Relaxed structures: TaMo2S3Se3

Sheets with different numbers of layers were taken from layered TaMo2S3Se3, stacked as in the bulk. Each sheet stands free in vacuum, and its atoms and in-plane lattice relaxed.

A sheet of TaMo2S3Se3 (Cm), 1 layer, relaxed in r2SCAN+D3(BJ):
9
Lattice="8.7234 -0.0014 0 -0.6262 3.2468 0 0 0 16.4355" pbc="T T F"
Se 4.372 2.527 6.527
S 1.886 0.364 6.643
S 7.464 1.44 6.686
Mo 5.603 1.081 8.195
Mo 2.481 2.162 8.158
Ta 8.093 3.245 8.177
S 1.902 0.367 9.682
Se 4.332 2.519 9.83
Se 7.469 1.44 9.908

A sheet of TaMo2S3Se3 (Cm), 1 layer, relaxed in rVV10:
9
Lattice="8.8347 -0.0019 0 -0.6343 3.2892 0 0 0 16.4355" pbc="T T F"
Se 4.427 2.559 6.494
S 1.91 0.368 6.618
S 7.561 1.458 6.665
Ta 8.833 -0.002 8.174
Mo 5.675 1.094 8.195
Mo 2.51 2.19 8.156
S 1.925 0.371 9.703
Se 7.567 1.459 9.941
Se 4.385 2.551 9.861

A sheet of TaMo2S3Se3 (Cm), 2 layers, relaxed in r2SCAN+D3(BJ):
18
Lattice="8.7198 -0.0007 0 -0.6256 3.2441 0 0 0 22.7242" pbc="T T F"
Se 4.362 2.524 6.543
S 1.885 0.364 6.669
S 7.461 1.439 6.695
Mo 5.6 1.08 8.209
Mo 2.478 2.16 8.191
Ta 8.087 3.242 8.198
S 1.892 0.365 9.71
Se 4.337 2.519 9.84
Se 7.462 1.439 9.919
Se 3.686 0.711 12.803
S 0.572 1.793 12.911
S 6.153 2.869 12.957
Mo 1.796 0.346 14.423
Ta 7.41 1.429 14.449
Mo 4.293 2.51 14.463
S 0.594 1.797 15.952
Se 3.646 0.703 16.099
Se 6.157 2.87 16.18

A sheet of TaMo2S3Se3 (Cm), 2 layers, relaxed in rVV10:
18
Lattice="8.8369 -0.0011 0 -0.6342 3.2884 0 0 0 22.7242" pbc="T T F"
Se 4.424 2.559 6.484
S 1.915 0.369 6.618
S 7.567 1.459 6.648
Ta 0 0 8.169
Mo 5.681 1.096 8.182
Mo 2.512 2.19 8.163
S 1.92 0.37 9.707
Se 4.399 2.554 9.845
Se 7.57 1.46 9.927
Se 3.73 0.719 12.796
S 0.574 1.816 12.909
S 6.234 2.908 12.961
Mo 1.812 0.349 14.446
Ta 7.509 1.448 14.474
Mo 4.347 2.544 14.489
S 0.597 1.82 15.999
Se 3.688 0.711 16.156
Se 6.238 2.908 16.239
